Computed properties of BC2P (Pmm2)

BC2P was modelled from BC2N (Pmm2) by replacing N by P.

Method
The geometry is from PBEsol (Quantum ESPRESSO, 40 Ry cutoff) under symmetry constraints. Single-point runs followed with G0W0@PBE (VASP) and MS2 (VASP). Values from the machine-learned potential SevenNet-l3i5 follow a separate relaxation.

Computing times, on virtual CPUs of a shared server
Method | k-points | One run
PBEsol (Quantum ESPRESSO) | 12×12×9 | 52 s on 1 CPU
MS2 (VASP) | 12×12×9 | not given
HSE06@PBE (GPAW) | 7×7×5 | not given
G0W0@PBE (VASP) | 6×6×4 | not given
SevenNet-l3i5 | n/a | under 1 s on 1 CPU
One run is the wall time to compute the 4-atom cell from scratch, at fixed geometry with those k-points, plus any analysis of its bands, orbitals and charges, which differs between methods.

The G0W0@PBE gap is rough, as its k-mesh is coarse. The formation energy's elemental references include diamond-cubic C and orthorhombic P. The hardness isn't simulated, but is estimated as 0.151 times the shear modulus, by Teter's empirical rule. In tests on known covalent crystals, that was typically within 20% of the measured hardness, and at times 50% off. It leaves out the hardening of real samples by alloying, dopants and other defects.

Structure
The crystal is orthorhombic (Pmm2). Its primitive cell in POSCAR format:
BC2P
1.0
2.8356 0 0
0 2.8448 0
0 0 4.0772
B C P
1 2 1
Direct
0 0.5 0.9151
0 0 0.1253
0.5 0 0.3408
0.5 0.5 0.6178

B has 2 C at 1.66 and 2 P at 1.87 Å.

Properties
Property | Method and value
Band gap (eV) | PBEsol gives 0.06, G0W0@PBE gives 0.99, MS2 gives 0.58
Formation energy (eV/atom) | PBEsol gives 0.185, SevenNet-l3i5 gives 0.268
Volume per atom (Å³) | PBEsol gives 8.22, SevenNet-l3i5 gives 8.46
Bulk modulus (GPa) | PBEsol gives 262, SevenNet-l3i5 gives 211
Vickers hardness estimate (GPa) | PBEsol gives 39.5, SevenNet-l3i5 gives 23.6
Harmonic-mean electron mass (m_e) | MS2 gives 0.485
Harmonic-mean hole mass (m_e) | MS2 gives 0.26

Stability
At 0 K, PBEsol finds no imaginary vibration at the zone centre. In PBEsol it is unstable against its elements.